Computed properties of Ga8N5P3 (P3m1)

The starting structure is that of GaN (P6_3mc), with 3/8 of the N replaced by P in one ordered arrangement.

Method
The geometry is from PBE (VASP, 520 eV cutoff) under symmetry constraints. Values from the machine-learned potential PET-OMAD-S+D3(BJ) follow a separate relaxation.

Computing times, on virtual CPUs of a shared server
Method | k-points | One run
PBE (VASP) | 9×9×1 | 3.5 min on 2 CPUs
revTPSS (VASP) | 9×9×1 | 19 min on 4 CPUs
PET-OMAD-S+D3(BJ) | n/a | under 1 s on 1 CPU
One run is the wall time to compute the 16-atom cell from scratch, at fixed geometry with those k-points, plus any analysis of its bands, orbitals and charges, which differs between methods.

The formation energy's elemental references include orthorhombic P.

Structure
The crystal is trigonal (P3m1). Its primitive cell in extended XYZ format, in Å:
16
Lattice="1.7325 3.0008 0 -3.4651 0 0 0 0 22.8869" pbc="T T T"
N 0 2.001 1.511
N 0 0 16.764
N 0 2.001 14.212
N 0 0 21.861
N 0 2.001 19.316
P 0 0 4.463
P 0 0 11.202
P 0 2.001 7.836
Ga 0 0 2.06
Ga 0 2.001 5.492
Ga 0 0 8.874
Ga 0 2.001 12.247
Ga 0 0 14.795
Ga 0 2.001 17.34
Ga 0 0 19.878
Ga 0 2.001 22.412

Stability
At 0 K, PET-OMAD-S+D3(BJ) finds no imaginary vibration in a supercell of 64 atoms.

Properties
Property | PBE | PET-OMAD-S+D3(BJ)
Formation energy (eV/atom) | −0.224 | −0.362
Volume per atom (Å³) | 14.87 | 13.94
Bulk modulus (GPa) | n/a | 130

It has no band gap in PBE.